Relaxed structures: Ca2MoWO8

In Ca2MoWO8, a fraction x of the Mo atoms was replaced by Se. Every composition used one cell of 24 atoms with 2 of these sites, and the atoms and the lattice relaxed.

Ca2MoWO8 (P2/c), relaxed in r2SCAN (VASP):
{"group": "P2/c", "cell": {"a": 5.248, "b": 11.377, "c": 5.247, "beta": 90.01}, "sites": [["Ca", "2e", 0, 0.1251, 0.25], ["Ca", "2f", 0.5, 0.375, 0.25], ["Mo", "2e", 0, 0.3749, 0.75], ["O", "4g", 0.1524, 0.2898, 0.9908], ["O", "4g", 0.2411, 0.4601, 0.599], ["O", "4g", 0.2574, 0.0389, 0.9046], ["O", "4g", 0.3469, 0.211, 0.5071], ["W", "2f", 0.5, 0.1248, 0.75]]}

Ca2MoWO8 (P2/c), relaxed in PBEsol (Quantum ESPRESSO):
{"group": "P2/c", "cell": {"a": 5.207, "b": 11.256, "c": 5.208, "beta": 90.03}, "sites": [["Ca", "2e", 0, 0.3752, 0.25], ["Ca", "2f", 0.5, 0.1252, 0.25], ["Mo", "2e", 0, 0.1254, 0.75], ["O", "4g", 0.1543, 0.2113, 0.5083], ["O", "4g", 0.2418, 0.0391, 0.9024], ["O", "4g", 0.2574, 0.4619, 0.5943], ["O", "4g", 0.3456, 0.2885, 0.993], ["W", "2f", 0.5, 0.3751, 0.75]]}

Ca4MoW2SeO16 (P2), relaxed in PBEsol (Quantum ESPRESSO):
{"group": "P2", "cell": {"a": 5.171, "b": 11.31, "c": 5.173, "beta": 90.03}, "sites": [["Ca", "1a", 0, 0.9998, 0], ["Ca", "1b", 0, 0.2498, 0.5], ["Ca", "1c", 0.5, 0.7502, 0], ["Ca", "1d", 0.5, 0.5001, 0.5], ["Mo", "1a", 0, 0.5022, 0], ["O", "2e", 0.1502, 0.4159, 0.2449], ["O", "2e", 0.1511, 0.8316, 0.7211], ["O", "2e", 0.2217, 0.6688, 0.3501], ["O", "2e", 0.2536, 0.1639, 0.1531], ["O", "2e", 0.2543, 0.0847, 0.6514], ["O", "2e", 0.255, 0.5841, 0.8548], ["O", "2e", 0.348, 0.3359, 0.7536], ["O", "2e", 0.3532, 0.9153, 0.2435], ["Se", "1b", 0, 0.7501, 0.5], ["W", "1c", 0.5, 0.2498, 0], ["W", "1d", 0.5, 0.9976, 0.5]]}

Ca2WSeO8 (P2/c), relaxed in PBEsol (Quantum ESPRESSO):
{"group": "P2/c", "cell": {"a": 5.11, "b": 11.375, "c": 5.156, "beta": 90.13}, "sites": [["Ca", "2e", 0, 0.3755, 0.25], ["Ca", "2f", 0.5, 0.1244, 0.25], ["O", "4g", 0.148, 0.2061, 0.5243], ["O", "4g", 0.234, 0.0466, 0.8898], ["O", "4g", 0.2507, 0.4586, 0.6027], ["O", "4g", 0.3541, 0.2902, 0.0096], ["Se", "2e", 0, 0.1254, 0.75], ["W", "2f", 0.5, 0.3713, 0.75]]}
